Magnetic moments of CsNaCrF6 (Imma)

The starting structure is that of CsCuTlF6 (Imma), with Cu replaced by Cr, and Tl replaced by Na.

VASP relaxed the atoms and the lattice in PBE+U, with PBE PAW potentials (F, Na_pv, Cr_pv, Cs_sv), a 520 eV cutoff, Gaussian smearing of 0.05 eV, U = 3.7 eV on Cr d and 4×4×4 k-points along the computed cell's own vectors. r2SCAN was run once at that geometry, with no U, from the same starting spins. Its potential for Cr has the 3p shell in the core. The spins are collinear and spin–orbit coupling is left out, so no moment has an orbital part. An atom's moment is the part within a sphere round it, so the atoms' moments needn't add up to the cell's. In a test, such moments on V to Ni lay typically 0.2 to 0.4 μB from measured ordered moments. In a test, a search of spin orders like the one below ended with antiparallel spins for three in four known antiferromagnets, and with parallel ones for seven in eight ferromagnets.

Computing times, on virtual CPUs of a shared server
Method | k-points | Work | Runs | Total CPU time
PBE+U (VASP) | 4×4×4 | 1 cell of 18 atoms, relaxed | 5 | 3.8 h
r2SCAN (VASP) | 4×4×4 | 1 cell of 18 atoms, fixed geometry | 1 | 2 h
A total includes any relaxation, mostly from another method's geometry, and further runs for band edges, spin states, other properties or references, whose cells and meshes can differ.

The atoms moved far, or the cell changed much in shape, as it relaxed. So its bonds may not be those of the starting structure. The PBE+U formation energy is against the pure elements, each relaxed by the same method but with no U on Cr. It includes the fitted corrections of Wang et al. (2021) that the Materials Project uses: −0.462 eV for each F and −1.999 eV for each Cr. In a test on known compounds, such values lay typically 0.05 eV per atom from measured enthalpies, and over 0.18 in one case of ten. It doesn't show whether the crystal is stable against other compounds.

Net spin moment of the 18-atom cell: PBE+U gives 0.00 μB, r2SCAN gives 0.00 μB
Formation energy: PBE+U gives −2.880 eV/atom
Volume: PBE+U gives 17.29 Å³ per atom

In PBE+U the state given has antiparallel spins that cancel, and a gap at the computed k-points. Its spins started with sizes of 4 μB on Cr. The crystal was first relaxed from a start with parallel spins, and one other pattern of signs was then tried at that geometry. That lay 2 meV per atom of Cr below the first state, so it was relaxed in its turn and is the one given. The first had parallel spins, with a net moment of 4.00 μB for this cell. So small a difference leaves the true order open. The relaxation kept the symmetry of the atoms and their starting spins. Any distortions of under 0.02 Å were then averaged out.

The crystal is orthorhombic (Imma). Its 18-atom cell in extended XYZ format, in Å:
18
Lattice="-3.761 3.9507 5.2366 3.761 -3.9507 5.2366 3.761 3.9507 -5.2366" pbc="T T T"
F 0 1.975 1.058
F 3.761 -1.975 3.098
F 1.633 -0.687 3.888
F -1.633 4.638 3.888
F 2.128 3.263 -1.349
F 1.633 4.638 3.888
F 3.761 1.975 4.179
F 0 5.926 2.139
F 2.128 4.638 1.349
F 5.394 -0.687 1.349
F 1.633 0.687 6.585
F 2.128 -0.687 1.349
Na 0 0 0
Na 0 3.951 0
Cr 1.88 1.975 -2.618
Cr 1.88 -1.975 2.618
Cs 3.761 1.975 1.321
Cs 0 1.975 3.916

Spin moments in μB, in the same order of atoms:
PBE+U: 0.00 0.00 0.02 −0.02 −0.02 0.02 0.00 0.00 0.02 −0.02 −0.02 0.02 0.00 0.00 2.05 −2.05 0.00 0.00
r2SCAN: 0.00 0.00 0.01 −0.01 −0.01 0.01 0.00 0.00 0.01 −0.01 −0.01 0.01 0.00 0.00 2.00 −2.00 0.00 0.00